Relaxed structures: Mn2Ag2AsS6

Films of Mn2Ag2AsS6 with (110) faces were cut to different thicknesses. Each has the bulk's composition, and bare surfaces. Indices refer to the conventional cell of the ordered crystal (C2/m). The in-plane lattice was held at the bulk's, and all atoms relaxed.

Mn2Ag2AsS6 (C2/m), spin-polarized, not the ground state, relaxed in PBEsol:
{"group": "C2/m", "cell": {"a": 5.946, "b": 10.014, "c": 7.15, "beta": 100.06}, "sites": [["Ag", "4g", 0, 0.1513, 0], ["As", "2c", 0, 0, 0.5], ["Mn", "4h", 0, 0.3456, 0.5], ["S", "4i", 0.1207, 0.5, 0.3125], ["S", "8j", 0.1427, 0.1768, 0.3244]]}

The (110) surface of Mn2Ag2AsS6 (C2/m), 5.1 Å film, spin-polarized, not the ground state, relaxed in PBEsol:
11
Lattice="7.1525 0.0015 0 -0.5224 5.7997 0 0 0 16.8375" pbc="T T F"
S 2.907 1.601 6.688
S 5.294 4.095 6.688
Mn 3.839 5.748 6.95
S 5.748 1.089 8.419
Ag 1.033 1.389 8.419
As 4.1 2.848 8.419
Ag 0.015 4.305 8.419
S 2.453 4.607 8.419
Mn 3.839 5.748 9.888
S 2.907 1.601 10.15
S 5.294 4.095 10.15

The (110) surface of Mn2Ag2AsS6 (C2/m), 10.1 Å film, spin-polarized, not the ground state, relaxed in PBEsol:
22
Lattice="7.1525 0.0015 0 -0.5224 5.7997 0 0 0 21.8904" pbc="T T F"
S 3.286 1.564 6.741
S 5.706 4.078 6.74
Mn 4.235 5.721 7.192
Ag 1.336 1.379 8.21
Ag 0.505 4.263 8.205
As 4.496 2.821 8.355
S 6.124 1.038 8.545
S 2.867 4.604 8.543
Mn 4.233 5.721 10.1
S 3.33 1.671 10.171
S 5.659 3.971 10.173
S 5.918 1.072 11.72
S 3.066 4.572 11.717
Mn 4.492 2.822 11.79
S 3.123 1.705 13.346
S 5.858 3.939 13.347
As 4.229 5.722 13.535
Ag 0.759 1.363 13.681
Ag 1.068 4.278 13.686
Mn 4.49 2.822 14.698
S 5.962 1.18 15.15
S 3.019 4.465 15.15

The (110) surface of Mn2Ag2AsS6 (C2/m), 15.2 Å film, spin-polarized, not the ground state, relaxed in PBEsol:
33
Lattice="7.1525 0.0015 0 -0.5224 5.7997 0 0 0 26.9432" pbc="T T F"
S 3.356 1.545 6.698
S 5.785 4.069 6.682
Mn 4.302 5.695 7.171
Ag 1.414 1.339 8.142
Ag 0.584 4.232 8.187
As 4.575 2.812 8.298
S 6.211 1.012 8.495
S 2.946 4.596 8.554
S 5.831 3.966 10.114
Mn 4.374 5.722 10.063
S 3.45 1.651 10.205
S 6.204 1.019 11.609
Mn 4.753 2.758 11.729
S 3.306 4.559 11.783
Ag 1.2 4.322 12.877
S 6.11 3.762 13.375
As 4.625 5.695 13.472
S 3.662 1.828 13.568
Ag 1.419 1.267 14.066
S 6.465 1.032 15.16
Mn 5.018 2.833 15.214
S 3.568 4.571 15.334
S 6.322 3.939 16.738
S 3.941 1.625 16.83
Mn 4.875 5.668 16.88
S 6.826 0.994 18.389
S 3.56 4.579 18.448
As 5.196 2.778 18.645
Ag 2.035 1.357 18.757
Ag 1.205 4.25 18.801
Mn 4.948 5.695 19.772
S 6.416 4.046 20.246
S 3.986 1.521 20.261
